Relaxed structures: MoP

The outermost plane of P on both faces of a (10-10) film of MoP was replaced by C or As. The film has 12 atoms in its cell. They relaxed, at the in-plane lattice that an earlier step gave it.

A (10-10) film of MoP, about 8 Å thick, relaxed in LDA (VASP):
12
Lattice="3.179 0 0 0 6.3602 0 0 0 20.3567" pbc="T T F"
P 0 4.77 6.46
Mo 1.59 3.235 7.561
Mo 1.59 6.305 7.561
P 0 1.59 8.262
P 1.59 4.77 9.27
Mo 0 0 10.178
Mo 0 3.18 10.178
P 1.59 1.59 11.087
P 0 4.77 12.094
Mo 1.59 0.055 12.796
Mo 1.59 3.125 12.796
P 0 1.59 13.897

A (10-10) film of MoP, about 8 Å thick, with C for the outermost P, relaxed in LDA (VASP):
12
Lattice="3.179 0 0 0 6.3602 0 0 0 20.403" pbc="T T F"
C 0 4.77 7.121
Mo 1.59 3.397 7.544
Mo 1.59 6.143 7.544
P 0 1.59 8.213
P 1.59 4.77 9.389
Mo 0 0 10.201
Mo 0 3.18 10.201
P 1.59 1.59 11.014
P 0 4.77 12.19
Mo 1.59 0.217 12.859
Mo 1.59 2.963 12.859
C 0 1.59 13.282

A (10-10) film of MoP, about 8 Å thick, with As for the outermost P, relaxed in LDA (VASP):
12
Lattice="3.179 0 0 0 6.3602 0 0 0 20.403" pbc="T T F"
As 0 4.77 6.288
Mo 1.59 3.203 7.594
Mo 1.59 6.337 7.594
P 0 1.59 8.29
P 1.59 4.77 9.275
Mo 0 0 10.201
Mo 0 3.18 10.201
P 1.59 1.59 11.128
P 0 4.77 12.113
Mo 1.59 0.023 12.809
Mo 1.59 3.157 12.809
As 0 1.59 14.115
